Relaxed structures: PdO

One point defect at a time was put into PdO: Pd vacancy; Li interstitial; F interstitial. The perfect cell has 32 atoms. Its lattice was held, and the atoms relaxed.

PdO (P42/mmc), relaxed in r2SCAN:
{"group": "P4_2/mmc", "cell": {"a": 3.054, "c": 5.367}, "sites": [["O", "2e", 0, 0, 0.25], ["Pd", "2d", 0, 0.5, 0.5]]}

PdO (P42/mmc), relaxed in r2SCAN+D3(BJ)-ATM:
{"group": "P4_2/mmc", "cell": {"a": 3.043, "c": 5.365}, "sites": [["O", "2e", 0, 0, 0.25], ["Pd", "2d", 0, 0.5, 0.5]]}

A neutral Pd vacancy in PdO (P42/mmc), 32-atom cell, relaxed in r2SCAN:
{"group": "Fmmm", "cell": {"a": 10.734, "b": 12.215, "c": 12.215}, "sites": [["O", "16o", 0.1243, 0.1268, 0], ["O", "16o", 0.1276, 0.1266, 0.5], ["O", "32p", 0.1249, 0.125, 0.2507], ["Pd", "4a", 0, 0, 0], ["Pd", "8c", 0, 0.25, 0.25], ["Pd", "8h", 0, 0.2446, 0.5], ["Pd", "8i", 0, 0, 0.2513], ["Pd", "32p", 0.249, 0.1274, 0.3764]]}

A neutral Pd vacancy in PdO (P42/mmc), 32-atom cell, relaxed in PBEsol:
{"group": "Fmmm", "cell": {"a": 10.662, "b": 12.149, "c": 12.149}, "sites": [["O", "16n", 0.1241, 0, 0.1271], ["O", "16n", 0.1274, 0, 0.3741], ["O", "32p", 0.125, 0.2497, 0.3751], ["Pd", "4a", 0, 0, 0], ["Pd", "8c", 0, 0.25, 0.25], ["Pd", "8h", 0, 0.2494, 0], ["Pd", "8i", 0, 0, 0.2557], ["Pd", "32p", 0.249, 0.1237, 0.3723]]}

A neutral Pd vacancy in PdO (P42/mmc), 32-atom cell, relaxed in r2SCAN+D3(BJ)-ATM:
{"group": "Fmmm", "cell": {"a": 10.731, "b": 12.174, "c": 12.174}, "sites": [["O", "16n", 0.1242, 0, 0.1269], ["O", "16n", 0.1273, 0, 0.3742], ["O", "32p", 0.1249, 0.2493, 0.375], ["Pd", "4a", 0, 0, 0], ["Pd", "8c", 0, 0.25, 0.25], ["Pd", "8h", 0, 0.2487, 0.5], ["Pd", "8i", 0, 0, 0.2558], ["Pd", "32p", 0.249, 0.1236, 0.3728]]}

A neutral Li interstitial in PdO (P42/mmc), 32-atom cell, relaxed in r2SCAN:
{"group": "Fmmm", "cell": {"a": 10.734, "b": 12.215, "c": 12.215}, "sites": [["Li", "4a", 0, 0, 0], ["O", "16o", 0.1227, 0.1267, 0], ["O", "16o", 0.1256, 0.1249, 0.5], ["O", "32p", 0.1256, 0.1258, 0.2522], ["Pd", "8d", 0.25, 0, 0.25], ["Pd", "8e", 0.25, 0.25, 0], ["Pd", "8f", 0.25, 0.25, 0.25], ["Pd", "8g", 0.2491, 0, 0.5], ["Pd", "16m", 0, 0.1245, 0.3763], ["Pd", "16m", 0, 0.1353, 0.1297]]}

A neutral Li interstitial in PdO (P42/mmc), 32-atom cell, relaxed in PBEsol:
{"group": "Fmmm", "cell": {"a": 10.662, "b": 12.149, "c": 12.149}, "sites": [["Li", "4a", 0, 0, 0], ["O", "16n", 0.1227, 0, 0.1276], ["O", "16n", 0.1257, 0, 0.3752], ["O", "32p", 0.1256, 0.2478, 0.3742], ["Pd", "8d", 0.25, 0, 0.25], ["Pd", "8e", 0.25, 0.25, 0], ["Pd", "8f", 0.25, 0.25, 0.25], ["Pd", "8g", 0.2497, 0, 0.5], ["Pd", "16m", 0, 0.1237, 0.3756], ["Pd", "16m", 0, 0.1296, 0.1363]]}

A neutral Li interstitial in PdO (P42/mmc), 32-atom cell, relaxed in r2SCAN+D3(BJ)-ATM:
{"group": "Fmmm", "cell": {"a": 10.731, "b": 12.174, "c": 12.174}, "sites": [["Li", "4a", 0, 0, 0], ["O", "16n", 0.1227, 0, 0.1268], ["O", "16n", 0.1256, 0, 0.3752], ["O", "32p", 0.1256, 0.2477, 0.3742], ["Pd", "8d", 0.25, 0, 0.25], ["Pd", "8e", 0.25, 0.25, 0], ["Pd", "8f", 0.25, 0.25, 0.25], ["Pd", "8g", 0.2492, 0, 0.5], ["Pd", "16m", 0, 0.1237, 0.3756], ["Pd", "16m", 0, 0.1297, 0.1354]]}

A neutral F interstitial in PdO (P42/mmc), 32-atom cell, relaxed in r2SCAN:
{"group": "Fmmm", "cell": {"a": 10.734, "b": 12.215, "c": 12.215}, "sites": [["F", "4b", 0, 0, 0.5], ["O", "32p", 0.1242, 0.1318, 0.3733], ["O", "32p", 0.1263, 0.1225, 0.125], ["Pd", "8h", 0, 0.121, 0], ["Pd", "8h", 0, 0.1588, 0.5], ["Pd", "16j", 0.25, 0.25, 0.1291], ["Pd", "16m", 0, 0.1257, 0.2494], ["Pd", "16n", 0.2452, 0, 0.3767]]}

A neutral F interstitial in PdO (P42/mmc), 32-atom cell, relaxed in PBEsol:
{"group": "Fmmm", "cell": {"a": 10.662, "b": 12.149, "c": 12.149}, "sites": [["F", "4a", 0, 0, 0], ["O", "32p", 0.1245, 0.1271, 0.1315], ["O", "32p", 0.1264, 0.1253, 0.3775], ["Pd", "8i", 0, 0, 0.1596], ["Pd", "8i", 0, 0, 0.3794], ["Pd", "16k", 0.25, 0.13, 0.25], ["Pd", "16m", 0, 0.2494, 0.3744], ["Pd", "16o", 0.2452, 0.1238, 0]]}

A neutral F interstitial in PdO (P42/mmc), 32-atom cell, relaxed in r2SCAN+D3(BJ)-ATM:
{"group": "Fmmm", "cell": {"a": 10.731, "b": 12.174, "c": 12.174}, "sites": [["F", "4a", 0, 0, 0], ["O", "32p", 0.1242, 0.1267, 0.1318], ["O", "32p", 0.1263, 0.125, 0.3776], ["Pd", "8i", 0, 0, 0.1591], ["Pd", "8i", 0, 0, 0.3793], ["Pd", "16k", 0.25, 0.1291, 0.25], ["Pd", "16m", 0, 0.2494, 0.3743], ["Pd", "16o", 0.2451, 0.1233, 0]]}
